InGa4YN6 (P3m1)

This crystal was built from InGa4AlN6 (P3m1; itself made from GaN by substitution) by replacing Al by Y.

The geometry is from PBEsol (Quantum ESPRESSO, 50 Ry cutoff) under symmetry constraints. Single-point runs followed with the hybrid PBE0@PBE (GPAW) and r2SCAN (GPAW). Values from the machine-learned potential MACE-MPA-0 follow a separate relaxation.

Computing times, on virtual CPUs of a shared server
Method | k-points | One run
PBEsol (Quantum ESPRESSO) | 9×9×2 | not given
r2SCAN (GPAW) | 9×9×2 | 4.8 min on 6 CPUs
PBE0@PBE (GPAW) | 5×5×1 | 2 min on 2 CPUs
MACE-MPA-0 | n/a | under 1 s on 1 CPU
One run is the wall time to compute the 12-atom cell from scratch, at fixed geometry with those k-points, plus any analysis of its bands, orbitals and charges, which differs between methods.

Property | PBEsol | PBE0@PBE | MACE-MPA-0 | r2SCAN
Band gap (eV) | 0.77 | 2.54 | n/a | 1.16
Formation energy (eV/atom) | −0.563 | n/a | −0.476 | n/a
Volume per atom (Å³) | 13.04 | n/a | 13.48 | n/a

In PBEsol the gap is direct; the valence edge is mainly N p; the conduction edge is mainly N s and Ga s. The tight-binding model GFN1-xTB has no result, as it failed a test of convergence.

At 0 K, MACE-MPA-0 finds it unstable against strain.

The crystal is trigonal (P3m1). Its primitive cell in fractional coordinates:
a, b, c = 3.325, 3.325, 16.343 Å; α, β, γ = 90°, 90°, 120°
N 0 0 0.2891
N 0.6667 0.3333 0.1339
N 0 0 0.6264
N 0.6667 0.3333 0.4432
N 0 0 0.977
N 0.6667 0.3333 0.7798
Y 0 0 0.8367
Ga 0 0 0.1694
Ga 0.6667 0.3333 0.3248
Ga 0.6667 0.3333 0.662
Ga 0.6667 0.3333 0.0144
In 0 0 0.4932

Y has 4 N at 2.13 to 2.29 Å; In has 4 N at 2.09 to 2.18 Å; Ga has 4 N at 1.93 to 2.01 Å.